Relaxed structures: WN2

A uniaxial stress strained WN2 along [001]. Positive strain is tensile. The atoms and the rest of the lattice relaxed, so that the only stress is the imposed one.

WN2 (Fd-3m), relaxed in PBE (VASP):
{"group": "Fd-3m", "origin": 2, "cell": {"a": 8.575}, "sites": [["N", "16c", 0, 0, 0], ["W", "8a", 0.125, 0.125, 0.125]]}

WN2 (Fd-3m), +1.5% uniaxial strain along [001], relaxed in PBE (VASP):
{"group": "I4_1/amd", "origin": 2, "cell": {"a": 6.025, "c": 8.704}, "sites": [["N", "8d", 0, 0, 0.5], ["W", "4b", 0, 0.25, 0.375]]}

WN2 (Fd-3m), +3% uniaxial strain along [001], relaxed in PBE (VASP):
{"group": "I4_1/amd", "origin": 2, "cell": {"a": 5.987, "c": 8.832}, "sites": [["N", "8d", 0, 0, 0.5], ["W", "4b", 0, 0.25, 0.375]]}

WN2 (Fd-3m), +4.5% uniaxial strain along [001], relaxed in PBE (VASP):
{"group": "I4_1/amd", "origin": 2, "cell": {"a": 5.948, "c": 8.961}, "sites": [["N", "8d", 0, 0, 0.5], ["W", "4b", 0, 0.25, 0.375]]}

WN2 (Fd-3m), +4.5% uniaxial strain along [001], other dimensions held, relaxed in PBE (VASP):
{"group": "I4_1/amd", "origin": 2, "cell": {"a": 6.064, "c": 8.961}, "sites": [["N", "8d", 0, 0, 0.5], ["W", "4b", 0, 0.25, 0.375]]}
